KRuO3 (R-3m)

The starting structure is a calculated one from the Alexandria database (agm002231757).

Method
Our DFT code relaxed the cell in r2SCAN, with our DFT code's soft PAW datasets, plane waves to 500 eV, Gaussian smearing of 0.1 eV. That geometry also served for the hybrid HSE06 (our DFT code). A copy was also relaxed with PBEsol (our DFT code) and the machine-learned potential SevenNet-l3i5.

Computing times, on virtual CPUs of a shared AMD EPYC server
Method | k-points | One run
r2SCAN (our DFT code) | 7×7×7 | 38 s on 1 CPU
r2SCAN (VASP) | 7×7×7 | not given
PBEsol (our DFT code) | 7×7×7 | 23 s on 1 CPU
r2SCAN (our DFT code, second run) | 7×7×7 | 25 s on 1 CPU
TM (VASP) | 7×7×7 | not given
mBEEF (VASP) | 7×7×7 | not given
HSE06 (our DFT code) | 7×7×7 | 45 s on 6 CPUs
SevenNet-l3i5 | n/a | under 1 s on 1 CPU
PBEsol+DMFT (w2dynamics) | 8×8×8 | not given
One run is the wall time to compute the 10-atom cell from scratch, at fixed geometry with those k-points, plus any analysis of its bands, orbitals and charges, which differs between methods. DMFT's k-points and times are for primitive cells, which can have fewer atoms, and one run covers its bands and all the iterations of its loop.

HSE06 tends to make a metal's bands too wide and its moments too large, so a GGA is often nearer to measurement. The density of states is a broadened average over interpolated bands, and can be 20% or more from the value at the Fermi level itself.

Structure
{"space_group": "R-3m (No. 166, hexagonal axes)", "abc_angstrom": [5.361, 5.361, 17.095], "angles": [90, 90, 120], "sites": [["O", "18h", 0.501, 0.002, 0.0686], ["K", "6c", 0, 0, 0.1256], ["Ru", "6c", 0, 0, 0.3341]]}

Properties
Property | Method and value
Formation energy (eV/atom) | r2SCAN gives −1.343, PBEsol gives −1.275, SevenNet-l3i5 gives −1.149
Volume per atom (Å³) | r2SCAN gives 14.18, PBEsol gives 14.07, SevenNet-l3i5 gives 14.62
Bulk modulus (GPa) | PBEsol gives 71, SevenNet-l3i5 gives 65
Density of states at E_F (states/eV per atom) | r2SCAN gives 0.50, HSE06 gives 0.39, PBEsol gives 0.49
Shear modulus (GPa) | PBEsol gives 26, SevenNet-l3i5 gives 19
Debye temperature from elasticity (K) | PBEsol gives 334, SevenNet-l3i5 gives 292
Highest phonon at Γ (cm⁻¹) | PBEsol gives 675, SevenNet-l3i5 gives 582

It has no band gap in r2SCAN, and the states at the Fermi level are mainly Ru d and O p. It has none in HSE06 either. Dynamical mean-field theory (PBEsol+DMFT in w2dynamics; U = 4.8 eV and J = 0.62 eV on Ru d; a static U of 8 eV on O p) describes the paramagnet at 600 K. Such results depend on U and J, and some true Mott insulators stay metals. The paramagnet is a Fermi liquid. It has a mass enhancement of 1.3 and no large unscreened d moment.

Stability
At 0 K, PBEsol finds it unstable, with imaginary vibration at the zone centre (down to 58i cm⁻¹).